Relaxed structures: Ti2AgCu

In Ti2AgCu, a fraction x of the Ti atoms was replaced by Zr. Every composition used one cell of 8 atoms with 4 of these sites, and the atoms and the lattice relaxed.

Ti2AgCu (P4mm), relaxed in BEEF-vdW (VASP):
{"group": "P4mm", "cell": {"a": 3.198, "c": 6.277}, "sites": [["Ag", "1a", 0, 0, 0.7509], ["Cu", "1b", 0.5, 0.5, 0.5035], ["Ti", "1a", 0, 0, 0.2816], ["Ti", "1b", 0.5, 0.5, 0.0192]]}

Ti2AgCu (P4mm), relaxed in HSE06 (our DFT code):
{"group": "P4mm", "cell": {"a": 3.161, "c": 6.232}, "sites": [["Ag", "1b", 0.5, 0.5, 0.7496], ["Cu", "1a", 0, 0, 0.5084], ["Ti", "1a", 0, 0, 0.016], ["Ti", "1b", 0.5, 0.5, 0.2812]]}

ZrTi3Ag2Cu2 (I4mm), relaxed in PBEsol (our DFT code):
{"group": "I4mm", "cell": {"a": 4.518, "c": 12.462}, "sites": [["Ag", "4b", 0, 0.5, 0.3701], ["Cu", "2a", 0, 0, 0.2546], ["Cu", "2a", 0, 0, 0.7523], ["Ti", "2a", 0, 0, 0.5102], ["Ti", "4b", 0, 0.5, 0.1464], ["Zr", "2a", 0, 0, 0.0052]]}

ZrTi3Ag2Cu2 (I4mm), relaxed in BEEF-vdW (VASP):
{"group": "I4mm", "cell": {"a": 4.585, "c": 12.862}, "sites": [["Ag", "4b", 0, 0.5, 0.3705], ["Cu", "2a", 0, 0, 0.2523], ["Cu", "2a", 0, 0, 0.7508], ["Ti", "2a", 0, 0, 0.5134], ["Ti", "4b", 0, 0.5, 0.1453], ["Zr", "2a", 0, 0, 0.007]]}

ZrTiAgCu (P4mm), relaxed in r2SCAN (our DFT code):
{"group": "P4mm", "cell": {"a": 3.263, "c": 6.421}, "sites": [["Ag", "1b", 0.5, 0.5, 0.732], ["Cu", "1a", 0, 0, 0.5071], ["Ti", "1b", 0.5, 0.5, 0.3011], ["Zr", "1a", 0, 0, 0.015]]}

ZrTiAgCu (P4mm), relaxed in PBEsol (our DFT code):
{"group": "P4mm", "cell": {"a": 3.233, "c": 6.364}, "sites": [["Ag", "1a", 0, 0, 0.7327], ["Cu", "1b", 0.5, 0.5, 0.5071], ["Ti", "1a", 0, 0, 0.3007], ["Zr", "1b", 0.5, 0.5, 0.0147]]}

ZrTiAgCu (P4mm), relaxed in BEEF-vdW (VASP):
{"group": "P4mm", "cell": {"a": 3.288, "c": 6.537}, "sites": [["Ag", "1a", 0, 0, 0.7344], ["Cu", "1b", 0.5, 0.5, 0.5035], ["Ti", "1a", 0, 0, 0.2983], ["Zr", "1b", 0.5, 0.5, 0.019]]}

ZrTiAgCu (P4mm), relaxed in HSE06 (our DFT code):
{"group": "P4mm", "cell": {"a": 3.273, "c": 6.434}, "sites": [["Ag", "1a", 0, 0, 0.7334], ["Cu", "1b", 0.5, 0.5, 0.5087], ["Ti", "1a", 0, 0, 0.2976], ["Zr", "1b", 0.5, 0.5, 0.0155]]}

Zr3TiAg2Cu2 (I4mm), relaxed in PBEsol (our DFT code):
{"group": "I4mm", "cell": {"a": 4.661, "c": 12.815}, "sites": [["Ag", "2a", 0, 0, 0.3709], ["Ag", "2a", 0, 0, 0.8645], ["Cu", "4b", 0, 0.5, 0.2586], ["Ti", "2a", 0, 0, 0.6473], ["Zr", "2a", 0, 0, 0.151], ["Zr", "4b", 0, 0.5, 0.0021]]}

Zr3TiAg2Cu2 (I4mm), relaxed in BEEF-vdW (VASP):
{"group": "I4mm", "cell": {"a": 4.744, "c": 13.142}, "sites": [["Ag", "2a", 0, 0, 0.3717], ["Ag", "2a", 0, 0, 0.8654], ["Cu", "4b", 0, 0.5, 0.257], ["Ti", "2a", 0, 0, 0.6456], ["Zr", "2a", 0, 0, 0.1503], ["Zr", "4b", 0, 0.5, 0.0041]]}

Zr2AgCu (P4mm), relaxed in BEEF-vdW (VASP):
{"group": "P4mm", "cell": {"a": 3.411, "c": 6.621}, "sites": [["Ag", "1a", 0, 0, 0.7398], ["Cu", "1b", 0.5, 0.5, 0.5218], ["Zr", "1a", 0, 0, 0.2948], ["Zr", "1b", 0.5, 0.5, 0.9989]]}
